Relaxed structures: MgNiSb

In MgNiSb, a fraction x of the Ni atoms was replaced by Ag. Every composition used one cell of 12 atoms with 4 of these sites, and the atoms and the lattice relaxed.

Mg4Ni3AgSb4 (P-43m), relaxed in LDA (GPAW):
{"group": "P-43m", "cell": {"a": 6.046}, "sites": [["Ag", "1b", 0.5, 0.5, 0.5], ["Mg", "4e", 0.2463, 0.2463, 0.7537], ["Ni", "3d", 0, 0, 0.5], ["Sb", "4e", 0.238, 0.238, 0.238]]}

Mg2NiAgSb2 (P-4m2), relaxed in PBEsol (VASP):
{"group": "P-4m2", "cell": {"a": 4.354, "c": 6.403}, "sites": [["Ag", "1c", 0.5, 0.5, 0.5], ["Mg", "2g", 0, 0.5, 0.7639], ["Ni", "1a", 0, 0, 0], ["Sb", "2g", 0, 0.5, 0.2258]]}

Mg2NiAgSb2 (P-4m2), relaxed in LDA (GPAW):
{"group": "P-4m2", "cell": {"a": 4.299, "c": 6.323}, "sites": [["Ag", "1c", 0.5, 0.5, 0.5], ["Mg", "2g", 0, 0.5, 0.7635], ["Ni", "1a", 0, 0, 0], ["Sb", "2g", 0, 0.5, 0.2254]]}

Mg4NiAg3Sb4 (P-43m), relaxed in LDA (GPAW):
{"group": "P-43m", "cell": {"a": 6.274}, "sites": [["Ag", "3c", 0, 0.5, 0.5], ["Mg", "4e", 0.2421, 0.2421, 0.2421], ["Ni", "1a", 0, 0, 0], ["Sb", "4e", 0.2382, 0.2382, 0.7618]]}
